Relaxed structures: WMoZn12

Biaxial strain was applied to WMoZn12 in the (0001) plane. Positive strain is tensile. Indices refer to the conventional cell of the ordered crystal (R-3m). On the cubic axes of the simpler crystal in which Mo and W aren't told apart, (0001) is of the type {111}. The atoms and the rest of the lattice relaxed, so that the only stress is the imposed one.

WMoZn12 (R-3m), spin-polarized, relaxed in PW91 (SIESTA):
{"group": "R-3m", "cell": {"a": 5.423, "c": 26.579}, "sites": [["Mo", "3a", 0, 0, 0], ["W", "3b", 0, 0, 0.5], ["Zn", "9d", 0, 0.5, 0.5], ["Zn", "9e", 0, 0.5, 0], ["Zn", "18h", 0.0002, 0.5001, 0.7499]]}

WMoZn12 (R-3m), -1.5% biaxial strain in the (0001) plane, spin-polarized, relaxed in PBE (GPAW):
{"group": "R-3m", "cell": {"a": 5.358, "c": 26.875}, "sites": [["Mo", "3a", 0, 0, 0], ["W", "3b", 0, 0, 0.5], ["Zn", "9d", 0, 0.5, 0.5], ["Zn", "9e", 0, 0.5, 0], ["Zn", "18h", 0.0003, 0.5001, 0.7499]]}

WMoZn12 (R-3m), -1.5% biaxial strain in the (0001) plane, spin-polarized, relaxed in PW91 (SIESTA):
{"group": "R-3m", "cell": {"a": 5.342, "c": 26.753}, "sites": [["Mo", "3a", 0, 0, 0], ["W", "3b", 0, 0, 0.5], ["Zn", "9d", 0, 0.5, 0.5], ["Zn", "9e", 0, 0.5, 0], ["Zn", "18h", 0.0008, 0.5004, 0.7499]]}

WMoZn12 (R-3m), -3% biaxial strain in the (0001) plane, spin-polarized, relaxed in PBE (GPAW):
{"group": "R-3m", "cell": {"a": 5.277, "c": 27.087}, "sites": [["Mo", "3a", 0, 0, 0], ["W", "3b", 0, 0, 0.5], ["Zn", "9d", 0, 0.5, 0.5], ["Zn", "9e", 0, 0.5, 0], ["Zn", "18h", 0.0003, 0.5001, 0.7499]]}

WMoZn12 (R-3m), -3% biaxial strain in the (0001) plane, spin-polarized, relaxed in PW91 (SIESTA):
{"group": "R-3m", "cell": {"a": 5.261, "c": 26.948}, "sites": [["Mo", "3a", 0, 0, 0], ["W", "3b", 0, 0, 0.5], ["Zn", "9d", 0, 0.5, 0.5], ["Zn", "9e", 0, 0.5, 0], ["Zn", "18h", 0.0003, 0.5001, 0.7499]]}

WMoZn12 (R-3m), -4.5% biaxial strain in the (0001) plane, spin-polarized, relaxed in PBE (GPAW):
{"group": "R-3m", "cell": {"a": 5.195, "c": 27.305}, "sites": [["Mo", "3a", 0, 0, 0], ["W", "3b", 0, 0, 0.5], ["Zn", "9d", 0, 0.5, 0.5], ["Zn", "9e", 0, 0.5, 0], ["Zn", "18h", 0.0003, 0.5002, 0.75]]}

WMoZn12 (R-3m), -4.5% biaxial strain in the (0001) plane, spin-polarized, relaxed in PW91 (SIESTA):
{"group": "R-3m", "cell": {"a": 5.18, "c": 27.154}, "sites": [["Mo", "3a", 0, 0, 0], ["W", "3b", 0, 0, 0.5], ["Zn", "9d", 0, 0.5, 0.5], ["Zn", "9e", 0, 0.5, 0], ["Zn", "18h", 0.0003, 0.5002, 0.7499]]}

WMoZn12 (R-3m), -4.5% biaxial strain in the (0001) plane, other dimensions held, spin-polarized, relaxed in PBE (GPAW):
{"group": "R-3m", "cell": {"a": 5.195, "c": 26.665}, "sites": [["Mo", "3a", 0, 0, 0], ["W", "3b", 0, 0, 0.5], ["Zn", "9d", 0, 0.5, 0.5], ["Zn", "9e", 0, 0.5, 0], ["Zn", "18h", 0.0004, 0.5002, 0.7499]]}

WMoZn12 (R-3m), -4.5% biaxial strain in the (0001) plane, other dimensions held, spin-polarized, relaxed in PW91 (SIESTA):
{"group": "R-3m", "cell": {"a": 5.18, "c": 26.571}, "sites": [["Mo", "3a", 0, 0, 0], ["W", "3b", 0, 0, 0.5], ["Zn", "9d", 0, 0.5, 0.5], ["Zn", "9e", 0, 0.5, 0], ["Zn", "18h", 0.0003, 0.5002, 0.7496]]}
